Relaxed structures: Ga2S3

Hydrostatic pressure was applied to Ga2S3. The atoms and the lattice relaxed at each pressure.

Ga2S3 (Cc), at 2 GPa, relaxed in r2SCAN (our DFT code) (doubtful: two programs disagree under PBEsol):
{"group": "Cc", "cell": {"a": 11.023, "b": 6.348, "c": 6.985, "beta": 121.03}, "sites": [["Ga", "4a", 0.1585, 0.4027, 0.4912], ["Ga", "4a", 0.4999, 0.4314, 0.4995], ["S", "4a", 0.0248, 0.4179, 0.1074], ["S", "4a", 0.2067, 0.084, 0.6326], ["S", "4a", 0.3622, 0.4042, 0.1144]]}

Ga2S3 (Cc), at 2 GPa, relaxed in PBEsol (our DFT code) (doubtful: two programs disagree under PBEsol):
{"group": "Cc", "cell": {"a": 10.882, "b": 6.278, "c": 6.924, "beta": 120.97}, "sites": [["Ga", "4a", 0.0002, 0.0692, 0.9995], ["Ga", "4a", 0.159, 0.4036, 0.4924], ["S", "4a", 0.0197, 0.4216, 0.1065], ["S", "4a", 0.2116, 0.081, 0.6352], ["S", "4a", 0.3615, 0.3943, 0.1116]]}

Ga2S3 (Cc), at 2 GPa, relaxed in LDA (CP2K):
{"group": "Cc", "cell": {"a": 10.753, "b": 6.205, "c": 6.871, "beta": 120.95}, "sites": [["Ga", "4a", 0.0002, 0.0695, 0.999], ["Ga", "4a", 0.1591, 0.4044, 0.4924], ["S", "4a", 0.0176, 0.4234, 0.1062], ["S", "4a", 0.2137, 0.0801, 0.6367], ["S", "4a", 0.3615, 0.3898, 0.1108]]}

Ga2S3 (Cc), at 4 GPa, relaxed in r2SCAN (our DFT code) (doubtful: two programs disagree under PBEsol):
{"group": "Cc", "cell": {"a": 10.857, "b": 6.264, "c": 6.919, "beta": 121.01}, "sites": [["Ga", "4a", 0, 0.0701, 0.9994], ["Ga", "4a", 0.1586, 0.4028, 0.4924], ["S", "4a", 0.0213, 0.4213, 0.1077], ["S", "4a", 0.2104, 0.0805, 0.633], ["S", "4a", 0.3618, 0.3979, 0.1127]]}

Ga2S3 (Cc), at 4 GPa, relaxed in PBEsol (our DFT code) (doubtful: two programs disagree under PBEsol):
{"group": "Cc", "cell": {"a": 10.718, "b": 6.192, "c": 6.856, "beta": 120.97}, "sites": [["Ga", "4a", 0.3408, 0.0963, 0.0061], ["Ga", "4a", 0.4997, 0.4293, 0.5007], ["S", "4a", 0.1389, 0.1122, 0.3905], ["S", "4a", 0.2847, 0.4228, 0.8644], ["S", "4a", 0.4838, 0.0748, 0.3931]]}

Ga2S3 (Cc), at 4 GPa, relaxed in LDA (CP2K):
{"group": "Cc", "cell": {"a": 10.614, "b": 6.133, "c": 6.806, "beta": 120.89}, "sites": [["Ga", "4a", 0.3406, 0.0955, 0.0065], ["Ga", "4a", 0.4998, 0.4294, 0.5018], ["S", "4a", 0.1389, 0.1155, 0.3913], ["S", "4a", 0.2834, 0.4225, 0.8617], ["S", "4a", 0.4852, 0.0741, 0.3935]]}

Ga2S3 (Cc), at 8 GPa, relaxed in r2SCAN (our DFT code) (doubtful: two programs disagree under PBEsol):
{"group": "Cc", "cell": {"a": 10.616, "b": 6.138, "c": 6.803, "beta": 120.96}, "sites": [["Ga", "4a", 0.341, 0.0973, 0.0055], ["Ga", "4a", 0.4999, 0.4277, 0.5018], ["S", "4a", 0.1389, 0.1108, 0.391], ["S", "4a", 0.2846, 0.4243, 0.8647], ["S", "4a", 0.4834, 0.0743, 0.3919]]}

Ga2S3 (Cc), at 8 GPa, relaxed in PBEsol (our DFT code) (doubtful: two programs disagree under PBEsol):
{"group": "Cc", "cell": {"a": 10.482, "b": 6.068, "c": 6.732, "beta": 120.86}, "sites": [["Ga", "4a", 0.3402, 0.0965, 0.0039], ["Ga", "4a", 0.4998, 0.4273, 0.5027], ["S", "4a", 0.1398, 0.1211, 0.3949], ["S", "4a", 0.2798, 0.4273, 0.8606], ["S", "4a", 0.4884, 0.0708, 0.3927]]}

Ga2S3 (Cc), at 8 GPa, relaxed in r2SCAN+D3(BJ)-ATM (our DFT code):
{"group": "Cc", "cell": {"a": 10.568, "b": 6.113, "c": 6.778, "beta": 120.94}, "sites": [["Ga", "4a", 0.3409, 0.0975, 0.0051], ["Ga", "4a", 0.4999, 0.4272, 0.5022], ["S", "4a", 0.1391, 0.1124, 0.3919], ["S", "4a", 0.2837, 0.4252, 0.8638], ["S", "4a", 0.4843, 0.0734, 0.3918]]}

Ga2S3 (Cc), at 8 GPa, relaxed in LDA (CP2K):
{"group": "Cc", "cell": {"a": 10.404, "b": 6.022, "c": 6.691, "beta": 120.75}, "sites": [["Ga", "4a", 0.34, 0.0956, 0.0047], ["Ga", "4a", 0.5, 0.4279, 0.5039], ["S", "4a", 0.1397, 0.1234, 0.3953], ["S", "4a", 0.2792, 0.4262, 0.8577], ["S", "4a", 0.489, 0.0709, 0.3932]]}
